AlAsO4 (I41md)

This crystal was modelled from AlAsO4 (I-4) by relaxing it anew from a structure of space group I41md.

Method
We optimised the atoms and lattice with plane-wave r2SCAN in VASP, keeping the symmetry. We then ran the hybrid HSE06 (VASP) on the result.

Computing times, on virtual CPUs of a shared AMD EPYC server
Method | k-points | One run
r2SCAN (VASP) | 6×6×6 | not given
r2SCAN+D3(BJ) (GPAW) | 6×6×6 | 6.3 min on 4 CPUs
TASK (GPAW) | 6×6×6 | 3.9 min on 2 CPUs
TASK (VASP) | 6×6×6 | not given
HSE06 (VASP) | 3×3×3 | not given
One run is the wall time to compute the 12-atom cell from scratch, at fixed geometry with those k-points, plus any analysis of its bands, orbitals and charges, which differs between methods. Semilocal runs correct the energies, forces and stresses of HSE06 (VASP) for a coarse k-mesh, and a single run's time leaves them out.

For the thermal conductivity, force constants were fitted to randomly displaced supercells, with k-meshes of their own, for the phonons' Boltzmann equation with three-phonon, four-phonon and isotope scattering. The crystal is perfect, ordered and at its 0 K volume, and conduction and scattering by electrons are left out. With r2SCAN or PBEsol, half of about 90 measured crystals came within a fifth and nine in ten within a factor of 2, not counting the softest and most anharmonic, for which no value is given. Where no program gave Born charges under r2SCAN, PBEsol's were used, which in eleven tests changed a value by up to 4%. A learned potential lacks long-range dipole forces, and is typically 10 to 25% from DFT. The HSE06 k-mesh is coarse, which can put its gap about 0.05 eV off.

Structure
The crystal is tetragonal (I41md). Its primitive cell in POSCAR format:
AlAsO4
1.0
-3.0808 3.0808 2.8323
3.0808 -3.0808 2.8323
3.0808 3.0808 -2.8323
O Al As
8 2 2
Direct
0.676 0.4853 0.1907
0.2353 0.5446 0.3093
0.2946 0.4853 0.8093
0.2353 0.926 0.6907
0.1965 0.0007 0.1958
0.7507 0.0549 0.3042
0.8049 0.0007 0.8042
0.7507 0.4465 0.6958
0.7499 0.7499 0
0.4999 0.9999 0.5
0.2305 0.2305 0
0.9805 0.4805 0.5

Stability
At 0 K, r2SCAN finds no imaginary vibration at the zone centre. In r2SCAN another structure, of space group Cmmm, lies 12 meV/atom lower.

Properties
Band gap (eV): r2SCAN gives 1.58, HSE06 gives 2.84
Formation energy (eV/atom): r2SCAN gives −2.213
Volume per atom (Å³): r2SCAN gives 8.96
Mean lattice thermal conductivity at 300 K (W/(m K)): r2SCAN gives 27.9

In r2SCAN the gap is direct; the valence edge is mainly O p; the conduction edge is mainly As s, O p and O s. In VASP, PBEsol gives a band gap of 0.81 eV (while in Quantum ESPRESSO it gives 0.68 eV). PBEsol in the program Quantum ESPRESSO disagrees on the band gap, giving 0.68 eV. Local-orbital PBEsol in the program PySCF disagrees on the band gap, giving 0.74 eV. RPA@r2SCAN in the program VASP has no result, as it didn't converge within the allowed steps.

Experiment
A sample of this composition has been made, with a cell that fits P3121 (“The crystal structure of AlAsO4 at high pressure”, 1991).